Relaxed structures: CdIn2Se4

The Cd and In atoms of CdIn2Se4 were arranged in different patterns on the sites that they share. All patterns used one cell of 14 atoms with 6 of these sites, and the atoms and the lattice relaxed.

CdIn2Se4 (Fmm2), relaxed in PBE (VASP):
{"group": "Fmm2", "cell": {"a": 8.331, "b": 8.335, "c": 12.157}, "sites": [["Cd", "4a", 0, 0, 0.5], ["In", "8b", 0.25, 0.25, 0.25], ["Se", "8c", 0, 0.2254, 0.1173], ["Se", "8d", 0.2252, 0, 0.8827]]}

CdIn2Se4 (C2), relaxed in PBE (VASP):
{"group": "C2", "cell": {"a": 8.498, "b": 11.791, "c": 6.009, "beta": 134.99}, "sites": [["Cd", "2b", 0, 0.25, 0.5], ["In", "2a", 0, 0.5, 0], ["In", "2b", 0, 0.75, 0.5], ["Se", "4c", 0.2281, 0.8862, 0.9914], ["Se", "4c", 0.2368, 0.1138, 0.465]]}

CdIn2Se4 (Ama2), relaxed in PBE (VASP):
{"group": "Ama2", "cell": {"a": 8.492, "b": 8.484, "c": 11.866}, "sites": [["Cd", "4a", 0, 0, 0.0079], ["In", "4a", 0, 0, 0.4924], ["In", "4b", 0.25, 0.2361, 0.2493], ["Se", "4b", 0.25, 0.0097, 0.6314], ["Se", "4b", 0.25, 0.4734, 0.6398], ["Se", "8c", 0.0162, 0.2484, 0.8646]]}

CdIn2Se4 (Aem2), relaxed in PBE (VASP):
{"group": "Aem2", "cell": {"a": 8.501, "b": 8.476, "c": 11.824}, "sites": [["Cd", "4b", 0.5, 0, 0.4943], ["In", "4a", 0, 0, 0.0059], ["In", "4c", 0.255, 0.25, 0.2501], ["Se", "4c", 0.0165, 0.25, 0.8681], ["Se", "4c", 0.4806, 0.25, 0.859], ["Se", "8d", 0.2481, 0.0182, 0.6363]]}
